Computed properties of Mn6Cu2CO (P4/mmm)

The starting structure is that of Mn3NiN (Pm-3m), with Ni replaced by Cu and N replaced by equal parts of C and O in one ordered arrangement.

The geometry is from PBE (GPAW, 800 eV cutoff) under symmetry constraints. Single-point runs followed with r2SCAN (VASP). Values from the machine-learned potential MACE-MPA-0 follow a separate relaxation.

Computing times, on virtual CPUs of a shared server
Method | k-points | One run
PBE (GPAW) | 8×8×4 | 6.2 min on 8 CPUs
r2SCAN (VASP) | 8×8×4 | not given
MACE-MPA-0 | n/a | under 1 s on 1 CPU
One run is the wall time to compute the 10-atom cell from scratch, at fixed geometry with those k-points, plus any analysis of its bands, orbitals and charges, which differs between methods.

A machine-learned potential finds that this structure, once disturbed, distorts and gains at least 44 meV per atom. The formation energy's elemental references include diamond-cubic C and antiferromagnetic fcc Mn. The spins were started parallel, and another order may lie lower.

{"space_group": "P4/mmm (No. 123)", "abc_angstrom": [3.923, 3.923, 7.86], "angles": [90, 90, 90], "sites": [["C", "1d", 0.5, 0.5, 0.5], ["O", "1c", 0.5, 0.5, 0], ["Mn", "2h", 0.5, 0.5, 0.2567], ["Mn", "2f", 0, 0.5, 0], ["Mn", "2e", 0, 0.5, 0.5], ["Cu", "2g", 0, 0, 0.249]]}

Formation energy (eV/atom): PBE gives −0.056
Spin moment per atom (μB): PBE gives 1.84, r2SCAN gives 2.06
Volume per atom (Å³): PBE gives 12.09, MACE-MPA-0 gives 13.58
Bulk modulus (GPa): MACE-MPA-0 gives 82

It has no band gap in PBE, and the states at the Fermi level are mainly Mn d. In VASP, PBE gives a formation energy of −0.114 eV/atom.

At 0 K, MACE-MPA-0 finds it unstable, with imaginary vibration in a supercell of 40 atoms (down to 41i cm⁻¹).